Relaxed structures: Ti3Cr3C2N4

In Ti3Cr3C2N4, every Cr atom was replaced by Nb or W. Each began in the structure of Ti3Cr3C2N4, and the atoms and the lattice relaxed within its symmetry.

Ti3W3C2N4 (P3m1), held on the lattice of Ti3Cr3C2N4, relaxed in LDA (VASP):
{"group": "P3m1", "cell": {"a": 2.913, "c": 14.014}, "sites": [["C", "1a", 0, 0, 0.754], ["C", "1b", "1/3", "2/3", 0.4187], ["N", "1a", 0, 0, 0.2435], ["N", "1b", "1/3", "2/3", 0.9153], ["N", "1c", "2/3", "1/3", 0.0888], ["N", "1c", "2/3", "1/3", 0.5795], ["Ti", "1a", 0, 0, 0.4974], ["Ti", "1b", "1/3", "2/3", 0.1642], ["Ti", "1c", "2/3", "1/3", 0.832], ["W", "1a", 0, 0, 0.0028], ["W", "1b", "1/3", "2/3", 0.6696], ["W", "1c", "2/3", "1/3", 0.3342]]}
